Relaxed structures: HgMnSSe

Biaxial strain was applied to HgMnSSe in the (001) plane. Positive strain is tensile. Indices refer to the conventional cell of the ordered crystal (Cm). The atoms and the rest of the lattice relaxed, so that the only stress is the imposed one.

HgMnSSe (Cm), +1.5% biaxial strain in the (001) plane, spin-polarized, relaxed in PBEsol (VASP):
{"group": "Cm", "cell": {"a": 7.095, "b": 4.192, "c": 6.655, "beta": 91.01}, "sites": [["Hg", "2a", 0.3373, 0, 0.995], ["Mn", "2a", 0.1634, 0.5, 0.5054], ["S", "2a", 0.1714, 0.5, 0.8572], ["Se", "2a", 0.3278, 0, 0.3924]]}

HgMnSSe (Cm), +3% biaxial strain in the (001) plane, spin-polarized, relaxed in PBEsol (VASP):
{"group": "Cm", "cell": {"a": 7.2, "b": 4.254, "c": 6.56, "beta": 90.95}, "sites": [["Hg", "2a", 0.3376, 0, 0.9914], ["Mn", "2a", 0.1631, 0.5, 0.5022], ["S", "2a", 0.1717, 0.5, 0.8603], ["Se", "2a", 0.3276, 0, 0.3961]]}

HgMnSSe (Cm), +4.5% biaxial strain in the (001) plane, spin-polarized, relaxed in PBEsol (VASP):
{"group": "Cm", "cell": {"a": 7.304, "b": 4.316, "c": 6.471, "beta": 90.93}, "sites": [["Hg", "2a", 0.163, 0.5, 0.0123], ["Mn", "2a", 0.3363, 0, 0.5006], ["S", "2a", 0.3289, 0, 0.1366], ["Se", "2a", 0.1718, 0.5, 0.6005]]}

HgMnSSe (Cm), +4.5% biaxial strain in the (001) plane, other dimensions held, spin-polarized, relaxed in PBEsol (VASP):
{"group": "Cm", "cell": {"a": 7.305, "b": 4.316, "c": 6.75, "beta": 91.04}, "sites": [["Hg", "2a", 0.1639, 0.5, 0.0078], ["Mn", "2a", 0.3355, 0, 0.494], ["S", "2a", 0.3299, 0, 0.1409], ["Se", "2a", 0.1707, 0.5, 0.6072]]}
